Ru2AlO4 (Fd-3m)

This crystal was built from Fe2AlO4 (Fd-3m) by replacing Fe by Ru.

Method
Structure relaxed by PBEsol in the program Quantum ESPRESSO. Also run on that structure: r2SCAN (VASP). Relaxed separately: the machine-learned potential PET-OMat-S.

Computing times, on virtual CPUs of a shared server
Method | k-points | One run
PBEsol (Quantum ESPRESSO) | 7×7×7 | 88 s on 6 CPUs
r2SCAN (VASP) | 7×7×7 | not given
PET-OMat-S | n/a | under 1 s on 1 CPU
One run is the wall time to compute the 14-atom cell from scratch, at fixed geometry with those k-points, plus any analysis of its bands, orbitals and charges, which differs between methods.

The density of states is a broadened average over interpolated bands, and can be 20% or more from the value at the Fermi level itself. PBEsol often misses the gap of magnetic compounds like this one. Bulk Ru2AlO4 was computed with parallel spins. At its relaxed geometry under PBEsol, one antiparallel start ends within 15 meV per magnetic atom, so the true order is left open.

Properties
Formation energy (eV/atom): PBEsol gives −1.287
Spin moment per atom (μB): PBEsol gives 0.14, r2SCAN gives 0.14
Volume per atom (Å³): PBEsol gives 10.34, PET-OMat-S gives 10.74
Bulk modulus (GPa): PET-OMat-S gives 208
Density of states within 0.4 eV of E_F (states/eV per atom): PBEsol gives 0.54, r2SCAN gives 0.41

It has no band gap in PBEsol, and the states at the Fermi level are mainly Ru d.

Stability
At 0 K, PET-OMat-S finds no imaginary vibration at the zone centre.

Structure
The crystal is cubic, Fd-3m (No. 227, origin choice 1), with a = 8.334 Å. Its sites are O 32e (0.124, 0.124, 0.376); Al 8b (0, 0, 1/2); Ru 16c (0.125, 0.125, 0.125).